Crystal record: CdHgSTe (Pmm2)

The starting structure is that of CdTe (F-43m), with 1/2 of the Te replaced by S and 1/2 of the Cd replaced by Hg in one ordered arrangement.

How was it computed?
Structure relaxed by PBEsol in the program VASP. Relaxed separately: the machine-learned potential MACE-MPA-0.

Computing times, on virtual CPUs of a shared server
Method | k-points | One run
PBEsol (VASP) | 7×7×5 | not given
r2SCAN (GPAW) | 7×7×5 | 3.4 min on 2 CPUs
MACE-MPA-0 | n/a | under 1 s on 1 CPU
One run is the wall time to compute the 4-atom cell from scratch, at fixed geometry with those k-points, plus any analysis of its bands, orbitals and charges, which differs between methods.

The formation energy's elemental references include the S8 molecule.

What does the calculation predict?
Property | Method and value
Formation energy (eV/atom) | PBEsol gives −0.292, MACE-MPA-0 gives −0.334
Bulk modulus (GPa) | PBEsol gives 50, MACE-MPA-0 gives 39

What is known of its stability?
At 0 K, PBEsol finds no imaginary vibration at the zone centre.

Where are the atoms?
The crystal is orthorhombic (Pmm2). Its primitive cell in extended XYZ format, in Å:
4
Lattice="4.3833 0 0 0 4.3848 0 0 0 6.1529" pbc="T T T"
S 0 2.192 1.515
Cd 0 0 0.186
Te 2.192 0 4.621
Hg 2.192 2.192 2.908

Cd has 2 S at 2.56 and 2 Te at 2.78 Å; Hg has 2 S at 2.60 and 2 Te at 2.78 Å.